Crystal record: GdRhC2 (P41)

The starting structure is that of LaRhC2 (P41), with La replaced by Gd.

Method
VASP relaxed the atoms and the lattice in PBE+U, with PBE PAW potentials (C, Rh_pv, Gd), a 520 eV cutoff, Gaussian smearing of 0.1 eV, U = 6 eV on Gd f and 7×7×2 k-points along the computed cell's own vectors. The spins are collinear and spin–orbit coupling is left out, so no moment has an orbital part. An atom's moment is the part within a sphere round it, so the atoms' moments needn't add up to the cell's. In a test, a search of spin orders like the one below ended with antiparallel spins for three in four known antiferromagnets, and with parallel ones for seven in eight ferromagnets.

Computing times, on virtual CPUs of a shared server
Method | k-points | Work | Runs | Total CPU time
PBE+U (VASP) | 7×7×2 | 1 cell of 16 atoms, relaxed | 5 | 12 h
A total includes any relaxation, mostly from another method's geometry, and further runs for band edges, spin states, other properties or references, whose cells and meshes can differ.

The PBE+U formation energy is against the pure elements, each relaxed by the same method, and has no fitted corrections. In a test on known compounds, such values lay typically 0.05 eV per atom from measured enthalpies, and over 0.18 in one case of ten. It doesn't show whether the crystal is stable against other compounds.

Results
Net spin moment of the 16-atom cell: PBE+U gives 28.37 μB
Formation energy: PBE+U gives −0.275 eV/atom
Volume: PBE+U gives 14.16 Å³ per atom

In PBE+U the state given has parallel spins, and no gap or one of under 0.1 eV. Its spins started with sizes of 7 μB on Gd. The crystal was first relaxed from a start with parallel spins, and two other patterns of signs were then tried at that geometry. The first state is the one given. The nearest other had antiparallel spins that don't cancel, with a net moment of 14.21 μB for this cell, and lay 4 meV per atom of Gd above it. So small a difference leaves the true order open. The relaxation kept the symmetry of the atoms and their starting spins. Any distortions of under 0.02 Å were then averaged out.

Structure
The crystal is tetragonal, P41 (No. 76), with a = 3.841 Å, c = 15.359 Å. These and the sites are of the conventional cell, and the computed one has 16 atoms.

Element | Site | Position | Spin moment in PBE+U (μB)
C | 4a | 0.3462, 0.3523, 0.3368 | −0.01
C | 4a | 0.3557, 0.1446, 0.2646 | −0.02
Rh | 4a | 0.3494, 0.3607, 0.4692 | −0.05
Gd | 4a | 0.8588, 0.1374, 0.1231 | 6.89